Y4Te3Se5 (Fmm2)

This crystal was modelled from YTe2 (P4/nmm) by replacing 62.5% of the Te by Se in an ordered pattern.

How was it computed?
The DFT code relaxed the cell in r2SCAN, with the DFT code's soft PAW datasets, plane waves to 500 eV, Gaussian smearing of 0.1 eV. A copy was also relaxed with PBEsol and the machine-learned potential PET-MAD-S 1.6.

Computing times, on virtual CPUs of a shared Intel Xeon server
Method | k-points | One run
r2SCAN | 5×5×5 | 3.8 min on 1 CPU
PBEsol | 5×5×5 | 2.6 min on 1 CPU
r2SCAN+SOC | 5×5×5 | 2.6 min on 4 CPUs
HSE06 | 5×5×5 | 2.7 min on 8 CPUs
PET-MAD-S 1.6 | n/a | under 1 s on 1 CPU
One run is the wall time to compute the 12-atom cell from scratch, at fixed geometry with those k-points, plus any analysis of its bands, orbitals and charges, which differs between methods.

A machine-learned potential finds that this structure, once disturbed, distorts and gains at least 12 meV per atom. The density of states is a broadened average over interpolated bands, and can be 20% or more from the value at the Fermi level itself.

Where are the atoms?
The crystal is orthorhombic (Fmm2). Its primitive cell in POSCAR format:
Y4Te3Se5
1.0
-4.2252 4.2263 0
-4.2252 -4.2263 0
4.2252 0 8.5353
Y Se Te
4 5 3
Direct
0.8952 0.8952 0.2904
0.3837 0.3837 0.2674
0.6109 0.1109 0.7218
0.1109 0.6109 0.7218
0.002 0.002 0.0003
0.4982 0.4982 0.0003
0.0664 0.0664 0.6327
0.4348 0.9348 0.3696
0.9348 0.4348 0.3696
0.9974 0.5034 0.0008
0.5034 0.9974 0.0008
0.5622 0.5622 0.6244

What is known of its stability?
At 0 K, r2SCAN finds no imaginary vibration at the zone centre, though PET-MAD-S 1.6 finds it unstable, with imaginary vibration in a supercell of 48 atoms (down to 84i cm⁻¹).

What does the calculation predict?
Property | r2SCAN | PBEsol | PET-MAD-S 1.6
Formation energy (eV/atom) | −1.604 | −1.451 | −1.618
Volume per atom (Å³) | 25.40 | 24.37 | 25.23
Bulk modulus (GPa) | n/a | 75 | 71
Density of states within 0.4 eV of E_F (states/eV per atom) | 0.16 | 0.18 | n/a

It has no band gap in r2SCAN, and the states at the Fermi level are mainly Te p, Se p and Y d. It has none in HSE06 either.